Relaxed structures: Ca6Ag16N

One point defect at a time was put into Ca6Ag16N: Ca vacancy; Ag vacancy (12-fold site); Ag interstitial. The perfect cell has 46 atoms. Its lattice was held, and the atoms relaxed.

Ca6Ag16N (Im-3m), relaxed in r2SCAN:
{"group": "Im-3m", "cell": {"a": 9.782}, "sites": [["Ag", "8c", 0.25, 0.25, 0.25], ["Ag", "24h", 0, 0.3467, 0.3467], ["Ca", "12e", 0, 0, 0.2559], ["N", "2a", 0, 0, 0]]}

Ca6Ag16N (Im-3m), relaxed in PBEsol:
{"group": "Im-3m", "cell": {"a": 9.68}, "sites": [["Ag", "8c", 0.25, 0.25, 0.25], ["Ag", "24h", 0, 0.3473, 0.3473], ["Ca", "12e", 0, 0, 0.2564], ["N", "2a", 0, 0, 0]]}

Ca6Ag16N (Im-3m), relaxed in r2SCAN+D3(BJ)-ATM:
{"group": "Im-3m", "cell": {"a": 9.734}, "sites": [["Ag", "8c", 0.25, 0.25, 0.25], ["Ag", "24h", 0, 0.347, 0.347], ["Ca", "12e", 0, 0, 0.256], ["N", "2a", 0, 0, 0]]}

A neutral Ca vacancy in Ca6Ag16N (Im-3m), 46-atom cell, relaxed in r2SCAN:
{"group": "P4mm", "cell": {"a": 9.782, "c": 9.782}, "sites": [["Ag", "4d", 0.1518, 0.1518, 0.5049], ["Ag", "4d", 0.2513, 0.2513, 0.2526], ["Ag", "4d", 0.2573, 0.2573, 0.7441], ["Ag", "4d", 0.3451, 0.3451, 0.0007], ["Ag", "4e", 0, 0.3454, 0.3481], ["Ag", "4e", 0, 0.3483, 0.6525], ["Ag", "4f", 0.1501, 0.5, 0.1517], ["Ag", "4f", 0.1515, 0.5, 0.8485], ["Ca", "1a", 0, 0, 0.2648], ["Ca", "1b", 0.5, 0.5, 0.2427], ["Ca", "1b", 0.5, 0.5, 0.7556], ["Ca", "4e", 0, 0.2442, 0.9902], ["Ca", "4f", 0.2448, 0.5, 0.4984], ["N", "1a", 0, 0, 0.0303], ["N", "1b", 0.5, 0.5, 0.4967]]}

A neutral Ca vacancy in Ca6Ag16N (Im-3m), 46-atom cell, relaxed in PBEsol:
{"group": "P4mm", "cell": {"a": 9.68, "c": 9.68}, "sites": [["Ag", "4d", 0.1512, 0.1512, 0.5048], ["Ag", "4d", 0.2508, 0.2508, 0.2523], ["Ag", "4d", 0.257, 0.257, 0.7441], ["Ag", "4d", 0.3459, 0.3459, 0.0006], ["Ag", "4e", 0, 0.3461, 0.3486], ["Ag", "4e", 0, 0.3486, 0.6522], ["Ag", "4f", 0.1498, 0.5, 0.1512], ["Ag", "4f", 0.1512, 0.5, 0.8489], ["Ca", "1a", 0, 0, 0.2651], ["Ca", "1b", 0.5, 0.5, 0.2423], ["Ca", "1b", 0.5, 0.5, 0.7561], ["Ca", "4e", 0, 0.2451, 0.9904], ["Ca", "4f", 0.244, 0.5, 0.4985], ["N", "1a", 0, 0, 0.0299], ["N", "1b", 0.5, 0.5, 0.4968]]}

A neutral Ag vacancy (12-fold site) in Ca6Ag16N (Im-3m), 46-atom cell, relaxed in r2SCAN:
{"group": "Amm2", "cell": {"a": 9.782, "b": 13.834, "c": 13.834}, "sites": [["Ag", "2a", 0, 0, 0.3491], ["Ag", "2b", 0.5, 0, 0.1522], ["Ag", "2b", 0.5, 0, 0.8445], ["Ag", "4c", 0.2418, 0, 0.7476], ["Ag", "4c", 0.2489, 0, 0.2489], ["Ag", "4d", 0, 0.1588, 0.4985], ["Ag", "4e", 0.5, 0.1528, 0.9987], ["Ag", "8f", 0.1494, 0.172, 0.6724], ["Ag", "8f", 0.1547, 0.1728, 0.3268], ["Ag", "8f", 0.2517, 0.2496, 0.5004], ["Ag", "8f", 0.3441, 0.1718, 0.8258], ["Ag", "8f", 0.3477, 0.1735, 0.1737], ["Ca", "4c", 0.2388, 0, 0.5061], ["Ca", "4c", 0.2556, 0, 0.9987], ["Ca", "4d", 0, 0.1277, 0.1284], ["Ca", "4d", 0, 0.1283, 0.8725], ["Ca", "4e", 0.5, 0.1275, 0.6285], ["Ca", "4e", 0.5, 0.1278, 0.3741], ["N", "2a", 0, 0, 0.9994], ["N", "2b", 0.5, 0, 0.5015]]}

A neutral Ag vacancy (12-fold site) in Ca6Ag16N (Im-3m), 46-atom cell, relaxed in PBEsol:
{"group": "Amm2", "cell": {"a": 9.68, "b": 13.689, "c": 13.689}, "sites": [["Ag", "2a", 0, 0, 0.3492], ["Ag", "2b", 0.5, 0, 0.1515], ["Ag", "2b", 0.5, 0, 0.8444], ["Ag", "4c", 0.2408, 0, 0.7479], ["Ag", "4c", 0.2497, 0, 0.2496], ["Ag", "4d", 0, 0.158, 0.4986], ["Ag", "4e", 0.5, 0.1523, 0.9986], ["Ag", "8f", 0.1489, 0.1726, 0.6727], ["Ag", "8f", 0.1539, 0.1732, 0.3264], ["Ag", "8f", 0.2516, 0.2496, 0.5003], ["Ag", "8f", 0.3449, 0.1721, 0.8253], ["Ag", "8f", 0.3482, 0.1737, 0.1739], ["Ca", "4c", 0.2379, 0, 0.5063], ["Ca", "4c", 0.2565, 0, 0.9986], ["Ca", "4d", 0, 0.1279, 0.1287], ["Ca", "4d", 0, 0.1287, 0.8724], ["Ca", "4e", 0.5, 0.1278, 0.6287], ["Ca", "4e", 0.5, 0.1281, 0.3737], ["N", "2a", 0, 0, 0.9996], ["N", "2b", 0.5, 0, 0.5018]]}

A neutral Ag interstitial in Ca6Ag16N (Im-3m), 46-atom cell, relaxed in r2SCAN:
{"group": "C2/m", "cell": {"a": 13.834, "b": 13.834, "c": 9.782, "beta": 90.0}, "sites": [["Ag", "2a", 0, 0, 0], ["Ag", "2c", 0, 0, 0.5], ["Ag", "2d", 0, 0.5, 0.5], ["Ag", "4e", 0.25, 0.25, 0], ["Ag", "4f", 0.25, 0.25, 0.5], ["Ag", "4i", 0.0678, 0.5, 0.9167], ["Ag", "4i", 0.0953, 0, 0.7516], ["Ag", "4i", 0.1016, 0.5, 0.2481], ["Ag", "8j", 0.0739, 0.3307, 0.0967], ["Ag", "8j", 0.0757, 0.3274, 0.4013], ["Ag", "8j", 0.0768, 0.1756, 0.9041], ["Ag", "8j", 0.0778, 0.1724, 0.5946], ["Ag", "8j", 0.2492, 0.3474, 0.2482], ["Ca", "4i", 0.2334, 0, 0.0032], ["Ca", "4i", 0.2409, 0, 0.5129], ["Ca", "8j", 0.1139, 0.1284, 0.2552], ["Ca", "8j", 0.1377, 0.3652, 0.728], ["N", "4i", 0.2312, 0, 0.2671]]}

A neutral Ag interstitial in Ca6Ag16N (Im-3m), 46-atom cell, relaxed in PBEsol:
{"group": "C2/m", "cell": {"a": 13.689, "b": 13.689, "c": 9.68, "beta": 90.0}, "sites": [["Ag", "2a", 0, 0, 0], ["Ag", "2c", 0, 0, 0.5], ["Ag", "2d", 0, 0.5, 0.5], ["Ag", "4e", 0.25, 0.25, 0], ["Ag", "4f", 0.25, 0.25, 0.5], ["Ag", "4i", 0.0688, 0.5, 0.9171], ["Ag", "4i", 0.0955, 0, 0.7511], ["Ag", "4i", 0.1008, 0.5, 0.2477], ["Ag", "8j", 0.0739, 0.331, 0.0964], ["Ag", "8j", 0.0754, 0.3268, 0.4006], ["Ag", "8j", 0.0763, 0.1759, 0.9032], ["Ag", "8j", 0.0775, 0.1723, 0.5949], ["Ag", "8j", 0.2493, 0.3482, 0.2484], ["Ca", "4i", 0.233, 0, 0.0009], ["Ca", "4i", 0.2422, 0, 0.5126], ["Ca", "8j", 0.1146, 0.1289, 0.2541], ["Ca", "8j", 0.1365, 0.3641, 0.728], ["N", "4i", 0.2335, 0, 0.2649]]}

A neutral Ag interstitial in Ca6Ag16N (Im-3m), 46-atom cell, relaxed in r2SCAN+D3(BJ)-ATM:
{"group": "C2/m", "cell": {"a": 13.766, "b": 13.766, "c": 9.734, "beta": 90.0}, "sites": [["Ag", "2a", 0, 0, 0], ["Ag", "2c", 0, 0, 0.5], ["Ag", "2d", 0, 0.5, 0.5], ["Ag", "4e", 0.25, 0.25, 0], ["Ag", "4f", 0.25, 0.25, 0.5], ["Ag", "4i", 0.0689, 0.5, 0.918], ["Ag", "4i", 0.0955, 0, 0.7513], ["Ag", "4i", 0.1011, 0.5, 0.2474], ["Ag", "8j", 0.0737, 0.3304, 0.097], ["Ag", "8j", 0.0755, 0.3273, 0.4009], ["Ag", "8j", 0.0766, 0.1758, 0.9036], ["Ag", "8j", 0.0776, 0.1725, 0.5949], ["Ag", "8j", 0.2491, 0.3477, 0.2482], ["Ca", "4i", 0.2326, 0, 0.0027], ["Ca", "4i", 0.2415, 0, 0.5131], ["Ca", "8j", 0.1141, 0.1286, 0.255], ["Ca", "8j", 0.1375, 0.3651, 0.728], ["N", "4i", 0.2318, 0, 0.2668]]}
